SrNiCuAl (R3m)

This crystal was derived from SrNiCuGa (R3m) by replacing Ga by Al.

Method
The geometry is from r2SCAN (our DFT code, 500 eV cutoff) under symmetry constraints. Values from PBEsol (our DFT code) follow a separate relaxation.

Computing times, on virtual CPUs of a shared AMD EPYC server
Method | k-points | One run
r2SCAN (our DFT code) | 10×10×10 | 61 s on 1 CPU
PBEsol (our DFT code) | 10×10×10 | 39 s on 1 CPU
SCAN (VASP) | 10×10×10 | not given
r2SCAN-L (VASP) | 10×10×10 | not given
HSE06 (our DFT code) | 8×8×8 | 53 s on 4 CPUs
PBEsol+DMFT (w2dynamics) | 12×12×12 | not given
One run is the wall time to compute the 4-atom cell from scratch, at fixed geometry with those k-points, plus any analysis of its bands, orbitals and charges, which differs between methods. DMFT's k-points and times are for primitive cells, which can have fewer atoms, and one run covers its bands and all the iterations of its loop.

The properties listed below are for a state with no moment on Ni. The plasma energy is the unscreened one, from the bands' slopes on the Fermi surface, which was sampled on a fine grid of its own, and not on the k-mesh. It is not the plasmon's energy, which is shifted by transitions between bands. Among metals that have been measured, Drude fits to optical data mostly come within 10% of such values for simple and noble metals. They are up to about 40% lower for transition metals and their compounds, and lower still for strongly correlated ones. The mean over directions is a root mean square, and can be far from the value in any one direction: here the values in the basal plane and along c differ by a factor of up to 2.3. The resistivity is only the part that phonons cause in a perfect, ordered crystal, by the Boltzmann equation with harmonic phonons and no thermal expansion. In tests, half of 74 compounds measured 1.1 to 2 times r2SCAN's value, or 1.2 to 2.1 times PBEsol's, in part from their defects. A quarter measured more, carbides often several times as much, and a few about a third less than was computed. The mean over directions is the inverse of the mean conductivity, and is near a polycrystal's value.

Structure
{"space_group": "R3m (No. 160, hexagonal axes)", "abc_angstrom": [4.211, 4.211, 15.896], "angles": [90, 90, 120], "sites": [["Ni", "3a", 0, 0, 0.1866], ["Cu", "3a", 0, 0, 0.8135], ["Al", "3a", 0, 0, 0.5062], ["Sr", "3a", 0, 0, 0.0006]]}

Stability
At 0 K, r2SCAN finds no imaginary vibration in a supercell of 256 atoms.

Properties
Method | Formation energy (eV/atom) | Volume per atom (Å³) | Resistivity from phonons at 300 K (mean over directions), in μΩ cm | Drude plasma energy (mean over directions), in eV
r2SCAN | −0.299 | 20.35 | 11.9 | 5.45
PBEsol | −0.278 | 19.86 | 11.9 | 5.38

It has no band gap in r2SCAN. It has none in HSE06 either. Dynamical mean-field theory (PBEsol+DMFT in w2dynamics; U = 8.5 eV and J = 0.93 eV on Ni d) describes the paramagnet at 600 K. Such results depend on U and J. The paramagnet is a Fermi liquid. It has a mass enhancement of 1.1 and no large unscreened d moment.